Relaxed structures: Pb2SeTe

A uniaxial stress strained Pb2SeTe along [110]. Positive strain is tensile. Indices refer to the conventional cell of the ordered crystal (P4/mmm). On the cubic axes of the simpler crystal in which Se and Te aren't told apart, [110] is of the type <100>. The atoms and the rest of the lattice relaxed, so that the only stress is the imposed one.

Pb2SeTe (P4/mmm), unstable to distortion according to a learned potential, relaxed in PBE (VASP):
{"group": "P4/mmm", "cell": {"a": 4.532, "c": 6.408}, "sites": [["Pb", "1a", 0, 0, 0], ["Pb", "1d", 0.5, 0.5, 0.5], ["Se", "1b", 0, 0, 0.5], ["Te", "1c", 0.5, 0.5, 0]]}

Pb2SeTe (P4/mmm), -0.75% uniaxial strain along [110], relaxed in PBE (VASP):
{"group": "Cmmm", "cell": {"a": 6.361, "b": 6.412, "c": 6.412}, "sites": [["Pb", "2a", 0, 0, 0], ["Pb", "2c", 0, 0.5, 0.5], ["Se", "2d", 0, 0, 0.5], ["Te", "2b", 0, 0.5, 0]]}

Pb2SeTe (P4/mmm), +0.75% uniaxial strain along [110], relaxed in PBE (VASP):
{"group": "Cmmm", "cell": {"a": 6.406, "b": 6.457, "c": 6.404}, "sites": [["Pb", "2a", 0, 0, 0], ["Pb", "2c", 0, 0.5, 0.5], ["Se", "2d", 0, 0, 0.5], ["Te", "2b", 0, 0.5, 0]]}

Pb2SeTe (P4/mmm), +1.5% uniaxial strain along [110], relaxed in PBE (VASP):
{"group": "Cmmm", "cell": {"a": 6.403, "b": 6.505, "c": 6.4}, "sites": [["Pb", "2a", 0, 0, 0], ["Pb", "2c", 0, 0.5, 0.5], ["Se", "2d", 0, 0, 0.5], ["Te", "2b", 0, 0.5, 0]]}

Pb2SeTe (P4/mmm), +1.5% uniaxial strain along [110], relaxed in r2SCAN (VASP):
{"group": "Cmmm", "cell": {"a": 6.366, "b": 6.468, "c": 6.364}, "sites": [["Pb", "2a", 0, 0, 0], ["Pb", "2c", 0, 0.5, 0.5], ["Se", "2d", 0, 0, 0.5], ["Te", "2b", 0, 0.5, 0]]}

Pb2SeTe (P4/mmm), +1.5% uniaxial strain along [110], other dimensions held, relaxed in PBE (VASP):
{"group": "Cmmm", "cell": {"a": 6.409, "b": 6.505, "c": 6.408}, "sites": [["Pb", "2a", 0, 0, 0], ["Pb", "2c", 0, 0.5, 0.5], ["Se", "2d", 0, 0, 0.5], ["Te", "2b", 0, 0.5, 0]]}
